Relaxed structures: K2GeF6

In K2GeF6, a fraction x of the K atoms was replaced by Cs. Every composition used one cell of 9 atoms with 2 of these sites, and the atoms and the lattice relaxed.

K2GeF6 (P-3m1), relaxed in LDA (Quantum ESPRESSO):
{"group": "P-3m1", "cell": {"a": 5.462, "c": 4.451}, "sites": [["F", "6i", 0.158, 0.316, 0.2256], ["Ge", "1a", 0, 0, 0], ["K", "2d", "1/3", "2/3", 0.701]]}

CsKGeF6 (P3m1), relaxed in LDA (Quantum ESPRESSO) (doubtful: it relaxed to a cell whose proportions differ from the given one's by over 8%):
{"group": "P3m1", "cell": {"a": 5.758, "c": 4.716}, "sites": [["Cs", "1b", "1/3", "2/3", 0.6915], ["F", "3d", 0.1489, 0.2978, 0.2212], ["F", "3d", 0.3018, 0.1509, 0.7929], ["Ge", "1a", 0, 0, 0.0047], ["K", "1c", "2/3", "1/3", 0.2616]]}

Cs2GeF6 (P-3m1), relaxed in PBEsol (VASP):
{"group": "P-3m1", "cell": {"a": 6.094, "c": 5.001}, "sites": [["Cs", "2d", "1/3", "2/3", 0.6994], ["F", "6i", 0.1428, 0.2856, 0.2056], ["Ge", "1a", 0, 0, 0]]}

Cs2GeF6 (P-3m1), relaxed in LDA (Quantum ESPRESSO):
{"group": "P-3m1", "cell": {"a": 5.959, "c": 4.772}, "sites": [["Cs", "2d", "1/3", "2/3", 0.696], ["F", "6i", 0.1447, 0.2895, 0.2127], ["Ge", "1a", 0, 0, 0]]}
